Relaxed structures: KYS2

In KYS2, every S atom was replaced by O or Se. Each began in the structure of KYS2, and the atoms and the lattice relaxed within its symmetry.

KYS2 (R-3m), relaxed in LDA (Quantum ESPRESSO):
{"group": "R-3m", "cell": {"a": 3.949, "c": 21.334}, "sites": [["K", "3b", 0, 0, 0.5], ["S", "6c", 0, 0, 0.2645], ["Y", "3a", 0, 0, 0]]}

KYO2 (R-3m), relaxed in LDA (Quantum ESPRESSO):
{"group": "R-3m", "cell": {"a": 3.402, "c": 18.11}, "sites": [["K", "3b", 0, 0, 0.5], ["O", "6c", 0, 0, 0.2704], ["Y", "3a", 0, 0, 0]]}

KYO2 (R-3m), relaxed in r2SCAN (VASP):
{"group": "R-3m", "cell": {"a": 3.457, "c": 18.59}, "sites": [["K", "3b", 0, 0, 0.5], ["O", "6c", 0, 0, 0.2713], ["Y", "3a", 0, 0, 0]]}

KYSe2 (R-3m), relaxed in LDA (Quantum ESPRESSO):
{"group": "R-3m", "cell": {"a": 4.096, "c": 22.197}, "sites": [["K", "3b", 0, 0, 0.5], ["Se", "6c", 0, 0, 0.2633], ["Y", "3a", 0, 0, 0]]}

KYSe2 (R-3m), held on the lattice of KYS2, relaxed in LDA (Quantum ESPRESSO):
{"group": "R-3m", "cell": {"a": 3.949, "c": 21.335}, "sites": [["K", "3b", 0, 0, 0.5], ["Se", "6c", 0, 0, 0.2601], ["Y", "3a", 0, 0, 0]]}

KYSe2 (R-3m), held on the lattice of KYS2, relaxed in r2SCAN (VASP):
{"group": "R-3m", "cell": {"a": 4.042, "c": 21.952}, "sites": [["K", "3b", 0, 0, 0.5], ["Se", "6c", 0, 0, 0.2614], ["Y", "3a", 0, 0, 0]]}
